Relaxed structures: CaCH2O3Cl

One point defect at a time was put into CaCH2O3Cl: Cl vacancy; Cl-on-Ca antisite; Li interstitial. The perfect cell has 32 atoms. Its lattice was held, and the atoms relaxed.

A neutral Cl-on-Ca antisite in CaCH2O3Cl (C2/m), 32-atom cell, spin-polarized, relaxed in PBEsol (VASP):
32
Lattice="3.6555 -2.7139 -5.2126 -4.3254 -5.8262 0 -4.1922 3.1123 -5.2125" pbc="T T T"
Cl -1.962 1.456 -8.254
C -5.036 -1.778 -7.767
C -4.08 -0.491 -7.767
O -2.795 -5.232 -7.676
O -4.41 -2.844 -7.686
O -0.126 -1.637 -7.676
O -2.879 -0.782 -7.686
Ca -2.047 -2.999 -7.229
Cl -0.13 -4.422 -5.806
Cl -1.782 1.323 -5.841
H 0.093 -6.411 -5.4
H 1.838 -4.06 -5.4
H -4.167 -3.966 -5.435
H -1.735 -0.69 -5.435
O -3.2 -3.842 -5.223
O -1.573 -1.651 -5.223
H -2.86 -4.761 -5.112
H -0.595 -1.711 -5.112
Cl 1.582 -1.174 -5.015
H -6.678 -1.62 -4.916
H -4.707 1.035 -4.916
Cl -4.699 -1.03 -4.58
Ca -2.815 -2.429 -3.24
O -2.067 -4.655 -2.663
O -4.695 -3.905 -2.737
O -0.468 -2.501 -2.663
O -1.946 -0.202 -2.737
C -5.945 -3.647 -2.617
C -2.554 0.919 -2.617
Ca 0.228 -0.17 -1.809
O -3.403 -4.67 -0.069
O -0.84 -1.217 -0.069

A neutral Li interstitial in CaCH2O3Cl (C2/m), 32-atom cell, spin-polarized, relaxed in PBEsol (VASP):
33
Lattice="3.6555 -2.7139 -5.2126 -4.3254 -5.8262 0 -4.1922 3.1123 -5.2125" pbc="T T T"
Ca -0.859 0.625 -8.377
O -4.475 -2.877 -7.97
O -2.875 -0.722 -7.946
C -2.39 -6.367 -7.804
O -0.212 -1.527 -7.84
O -2.906 -5.173 -7.726
Ca -2.125 -2.917 -7.307
Cl -1.975 1.447 -5.923
Li -0.915 -6.3 -5.809
Cl -0.099 -4.219 -5.835
H 1.89 -3.725 -5.492
H -4.342 -3.755 -5.447
H -1.916 -0.604 -5.401
H -7.138 -2.699 -5.271
O -1.666 -1.562 -5.299
O -3.366 -3.733 -5.247
O -7.505 -1.772 -5.153
H -0.677 -1.551 -5.22
H -3.137 -4.693 -5.13
H -4.752 1.157 -5.143
H -6.638 -1.278 -4.988
Cl -2.924 -6.804 -4.715
Cl -4.75 -0.874 -4.703
Ca -2.836 -2.382 -3.266
O -2.023 -0.167 -2.792
C -0.851 -4.855 -2.711
O -2.099 -4.637 -2.665
C 0.069 -3.625 -2.721
O -0.501 -2.492 -2.715
C -2.575 1.012 -2.682
O -4.729 -3.844 -2.503
Ca 0.237 -0.264 -2.306
O -0.78 -0.997 -0.123
